Orthorhombic Mn4FeNi3 from first principles

Mn4FeNi3 was derived from MnFe (Pmmn) by replacing 75% of the Fe by Ni in an ordered pattern.

Structure relaxed by PBEsol in our DFT code. Also run on that structure: PBEsol+SOC (VASP). Relaxed separately: the machine-learned potential MACE-MPA-0.

Computing times, on virtual CPUs of a shared AMD EPYC server
Method | k-points | One run
PBEsol (our DFT code) | 9×9×9 | 3.7 min on 1 CPU
PBEsol+SOC (VASP) | 9×9×9 | not given
r2SCAN (our DFT code) | 9×9×9 | 2.4 min on 2 CPUs
MACE-MPA-0 | n/a | under 1 s on 1 CPU
One run is the wall time to compute the 8-atom cell from scratch, at fixed geometry with those k-points, plus any analysis of its bands, orbitals and charges, which differs between methods.

The formation energy's elemental references include antiferromagnetic fcc Mn. The density of states is a broadened average over interpolated bands, and can be 20% or more from the value at the Fermi level itself. Bulk Mn4FeNi3 was computed with parallel spins. At its relaxed geometry under PBEsol, the lower of two antiparallel starts ends within 15 meV per magnetic atom, so the true order is left open.

data_Mn4FeNi3
_symmetry_space_group_name_H-M 'Fmm2'
_symmetry_Int_Tables_number 42
_cell_length_a 4.9
_cell_length_b 7.814
_cell_length_c 8.575
_cell_angle_alpha 90
_cell_angle_beta 90
_cell_angle_gamma 90
loop_
_atom_site_label
_atom_site_fract_x
_atom_site_fract_y
_atom_site_fract_z
Mn1 0.2525 0 0.2069
Mn2 0 0.2456 0.2935
Ni1 0.25 0.25 0.0412
Ni2 0 0 0.9583
Fe1 0 0 0.4586

Property | Method and value
Formation energy (eV/atom) | MACE-MPA-0 gives 0.018
Spin moment per atom (μB) | PBEsol+SOC gives 0.01
Volume per atom (Å³) | MACE-MPA-0 gives 11.06
Bulk modulus (GPa) | MACE-MPA-0 gives 123
Density of states within 0.4 eV of E_F (states/eV per atom) | PBEsol+SOC gives 1.39

The force field MEAM disagrees on the bulk modulus, giving 156 GPa.

At 0 K, PBEsol finds no imaginary vibration at the zone centre. Its PBEsol energy of mixing from MnFe and MnNi in the Pmmn structure is +13 meV/atom.